Relaxed structures: TaNb2B2

Biaxial strain was applied to TaNb2B2 in the (001) plane. Positive strain is tensile. Indices refer to the conventional cell of the ordered crystal (P4/mbm). The atoms and the rest of the lattice relaxed, so that the only stress is the imposed one.

TaNb2B2 (P4/mbm), relaxed in r2SCAN (VASP):
{"group": "P4/mbm", "cell": {"a": 6.195, "c": 3.304}, "sites": [["B", "4g", 0.1068, 0.3932, 0], ["Nb", "4h", 0.1775, 0.6775, 0.5], ["Ta", "2a", 0, 0, 0]]}

TaNb2B2 (P4/mbm), +1.5% biaxial strain in the (001) plane, relaxed in r2SCAN (VASP):
{"group": "P4/mbm", "cell": {"a": 6.288, "c": 3.275}, "sites": [["B", "4g", 0.1066, 0.3934, 0], ["Nb", "4h", 0.1775, 0.6775, 0.5], ["Ta", "2a", 0, 0, 0]]}

TaNb2B2 (P4/mbm), +1.5% biaxial strain in the (001) plane, relaxed in PBE (VASP):
{"group": "P4/mbm", "cell": {"a": 6.301, "c": 3.279}, "sites": [["B", "4g", 0.1065, 0.3935, 0], ["Nb", "4h", 0.1773, 0.6773, 0.5], ["Ta", "2a", 0, 0, 0]]}

TaNb2B2 (P4/mbm), +3% biaxial strain in the (001) plane, relaxed in r2SCAN (VASP):
{"group": "P4/mbm", "cell": {"a": 6.38, "c": 3.248}, "sites": [["B", "4g", 0.1064, 0.3936, 0], ["Nb", "4h", 0.1774, 0.6774, 0.5], ["Ta", "2a", 0, 0, 0]]}

TaNb2B2 (P4/mbm), +3% biaxial strain in the (001) plane, relaxed in PBE (VASP):
{"group": "P4/mbm", "cell": {"a": 6.394, "c": 3.251}, "sites": [["B", "4g", 0.1063, 0.3937, 0], ["Nb", "4h", 0.1772, 0.6772, 0.5], ["Ta", "2a", 0, 0, 0]]}

TaNb2B2 (P4/mbm), +4.5% biaxial strain in the (001) plane, relaxed in r2SCAN (VASP):
{"group": "P4/mbm", "cell": {"a": 6.473, "c": 3.215}, "sites": [["B", "4g", 0.1064, 0.3936, 0], ["Nb", "4h", 0.1773, 0.6773, 0.5], ["Ta", "2a", 0, 0, 0]]}

TaNb2B2 (P4/mbm), +4.5% biaxial strain in the (001) plane, relaxed in PBE (VASP):
{"group": "P4/mbm", "cell": {"a": 6.487, "c": 3.217}, "sites": [["B", "4g", 0.1062, 0.3938, 0], ["Nb", "4h", 0.1771, 0.6771, 0.5], ["Ta", "2a", 0, 0, 0]]}

TaNb2B2 (P4/mbm), +4.5% biaxial strain in the (001) plane, other dimensions held, relaxed in r2SCAN (VASP):
{"group": "P4/mbm", "cell": {"a": 6.473, "c": 3.304}, "sites": [["B", "4g", 0.1059, 0.3941, 0], ["Nb", "4h", 0.1769, 0.6769, 0.5], ["Ta", "2a", 0, 0, 0]]}

TaNb2B2 (P4/mbm), +4.5% biaxial strain in the (001) plane, other dimensions held, relaxed in PBE (VASP):
{"group": "P4/mbm", "cell": {"a": 6.487, "c": 3.307}, "sites": [["B", "4g", 0.1057, 0.3943, 0], ["Nb", "4h", 0.1767, 0.6767, 0.5], ["Ta", "2a", 0, 0, 0]]}
